Computed properties of AgPd2AuGe2 (P3m1)

AgPd2AuGe2 was modelled from AgPd2AuSn2 (P3m1; itself made from Pd3AuSn2 by substitution) by replacing Sn by Ge.

Structure relaxed by PBEsol in the program VASP. Relaxed separately: the machine-learned potential MACE-MPA-0.

Computing times, on virtual CPUs of a shared server
Method | k-points | One run
PBEsol (VASP) | 10×10×7 | 2.3 min on 1 CPU
MACE-MPA-0 | n/a | under 1 s on 1 CPU
One run is the wall time to compute the 6-atom cell from scratch, at fixed geometry with those k-points, plus any analysis of its bands, orbitals and charges, which differs between methods.

A machine-learned potential finds that this structure, once disturbed, distorts and gains at least 33 meV per atom. The density of states is a broadened average over interpolated bands, and can be 20% or more from the value at the Fermi level itself.

Property | Method and value
Formation energy (eV/atom) | PBEsol gives −0.152, MACE-MPA-0 gives −0.153
Volume per atom (Å³) | PBEsol gives 16.02, MACE-MPA-0 gives 17.00
Density of states at E_F (states/eV per atom) | PBEsol gives 0.44

It has no band gap in PBEsol.

At 0 K, MACE-MPA-0 finds it unstable against strain.

data_AgPd2AuGe2
_symmetry_space_group_name_H-M 'P3m1'
_symmetry_Int_Tables_number 156
_cell_length_a 4.332
_cell_length_b 4.332
_cell_length_c 5.914
_cell_angle_alpha 90
_cell_angle_beta 90
_cell_angle_gamma 120
loop_
_atom_site_label
_atom_site_fract_x
_atom_site_fract_y
_atom_site_fract_z
Pd1 0.6667 0.3333 0.7315
Pd2 0.3333 0.6667 0.0142
Ag1 0 0 0.3031
Ge1 0.6667 0.3333 0.1615
Ge2 0 0 0.7786
Au1 0.3333 0.6667 0.511